Computed properties of SbAl4N2As3 (I-4m2)

This crystal was modelled from InAl4P2As3 (I-4m2; itself made from AlAs by substitution) by replacing P by N, then replacing In by Sb.

How was it computed?
The geometry is from r2SCAN (our DFT code, 500 eV cutoff) under symmetry constraints. Values from the hybrid HSE06 (our DFT code) and PBEsol (our DFT code) follow a separate relaxation.

Computing times, on virtual CPUs of a shared AMD EPYC server
Method | k-points | One run
r2SCAN (our DFT code) | 8×8×8 | 93 s on 1 CPU
PBEsol (our DFT code) | 8×8×8 | 58 s on 1 CPU
SCAN (VASP) | 8×8×8 | not given
MS-PBEl (VASP) | 8×8×8 | not given
HSE06 (our DFT code) | 8×8×8 | 80 s on 12 CPUs
One run is the wall time to compute the 10-atom cell from scratch, at fixed geometry with those k-points, plus any analysis of its bands, orbitals and charges, which differs between methods.

The cell's proportions changed by 43% as it relaxed. A machine-learned potential finds that this structure, once disturbed, distorts and gains at least 57 meV per atom. HSE06 tends to make a metal's bands too wide and its moments too large, so a GGA is often nearer to measurement. The density of states is a broadened average over interpolated bands, and can be 20% or more from the value at the Fermi level itself.

Where are the atoms?
The crystal is tetragonal (I-4m2). Its primitive cell in POSCAR format:
SbAl4N2As3
1.0
0 -3.3302 0
-3.3302 0 0
1.6651 -1.6651 -16.0991
Al N As Sb
4 2 3 1
Direct
0.8031 0.1969 0.3938
0.1969 0.8031 0.6062
0.6349 0.3651 0.7302
0.3651 0.6349 0.2698
0.6672 0.8328 0.6656
0.8328 0.6672 0.3344
0.25 0.25 0.5
0.08 0.42 0.8401
0.42 0.08 0.1599
0 0 0

What does the calculation predict?
Property | Method and value
Formation energy (eV/atom) | r2SCAN gives −0.440, HSE06 gives −0.371, PBEsol gives −0.375
Volume per atom (Å³) | r2SCAN gives 17.85, HSE06 gives 17.73, PBEsol gives 17.59
Density of states at E_F (states/eV per atom) | r2SCAN gives 0.29, HSE06 gives 0.25, PBEsol gives 0.33

It has no band gap in r2SCAN. It has none in HSE06 either. With 11×11×11 k-points in place of 8×8×8, r2SCAN gives a density of states at E_F of 0.24 states/eV per atom.

What is known of its stability?
At 0 K, r2SCAN finds a vibration that is very soft or unstable.